MgZrP2 (R-3m)

This crystal was built from BaZrP2 (R-3m) by replacing Ba by Mg.

Method
The geometry is from PBEsol (VASP, 520 eV cutoff) under symmetry constraints. Values from the machine-learned potential PET-OMAD-S follow a separate relaxation.

Computing times, on virtual CPUs of a shared Intel Xeon server
Method | k-points | One run
PBEsol (VASP) | 11×11×11 | 72 s on 1 CPU
r2SCAN (VASP) | 11×11×11 | 4.2 min on 1 CPU
HSE06 (VASP) | 10×10×10 | 10 min on 16 CPUs
PET-OMAD-S | n/a | under 1 s on 1 CPU
One run is the wall time to compute the 4-atom cell from scratch, at fixed geometry with those k-points, plus any analysis of its bands, orbitals and charges, which differs between methods. HSE06 (VASP) takes its exact exchange from every second k-point along each axis.

The formation energy's elemental references include orthorhombic P. The thermal expansion is from quasi-harmonic theory to first order, for the perfect crystal. Against 85 measured crystals, PBEsol's mean coefficient was typically 8% off in insulators and 12% in metals, mostly too low, and one time in ten a quarter off or more. The phonons were computed in supercells, with k-meshes of their own and a smearing of 0.3 eV. The learned potential's expansion is only a rough guide: typically 10% off PBEsol's, and at times a third or more. A metal's electrons add a small part, which the learned potential leaves out. The heat capacity is that of harmonic phonons and any free electrons at the static lattice, with the work of expansion. Against 97 measured crystals, PBEsol's heat capacity was typically 1.5% off, and one time in ten 5% or more.

Structure
The crystal is trigonal (R-3m). Its primitive cell in fractional coordinates:
a, b, c = 3.723, 3.723, 6.531 Å; α, β, γ = 106.56°, 90°, 60°
P 0.2487 0.5026 0.2539
P 0.7513 0.4974 0.7461
Zr 0.5 0 0.5
Mg 0 0 0

Properties
Formation energy (eV/atom): PBEsol gives −0.944, PET-OMAD-S gives −0.963
Volume per atom (Å³): PBEsol gives 18.51, PET-OMAD-S gives 18.58
Mean linear thermal expansion coefficient at 300 K (10⁻⁶/K): PBEsol gives 10.7, PET-OMAD-S gives 11.8
Heat capacity at constant pressure at 300 K (J/(K·mol of atoms)): PBEsol gives 23.0, PET-OMAD-S gives 23.0

It has no band gap in PBEsol, and the states at the Fermi level are mainly Zr d and P p. It has none in HSE06 either.

Stability
At 0 K, PBEsol finds no imaginary vibration at the zone centre.